Relaxed structures: LaAlO3

In LaAlO3, every Al atom was replaced by Ga or Y. Each began in the structure of LaAlO3, and the atoms and the lattice relaxed within its symmetry.

LaYO3 (R-3c), unstable to distortion according to a learned potential, relaxed in r2SCAN (VASP):
{"group": "R-3c", "cell": {"a": 6.052, "c": 14.606}, "sites": [["La", "6a", 0, 0, 0.25], ["O", "18e", 0, 0.3819, 0.25], ["Y", "6b", 0, 0, 0]]}

LaGaO3 (R-3c), held on the lattice of LaAlO3, relaxed in r2SCAN (VASP):
{"group": "R-3c", "cell": {"a": 5.364, "c": 13.098}, "sites": [["Ga", "6b", 0, 0, 0], ["La", "6a", 0, 0, 0.25], ["O", "18e", 0, 0.4449, 0.25]]}
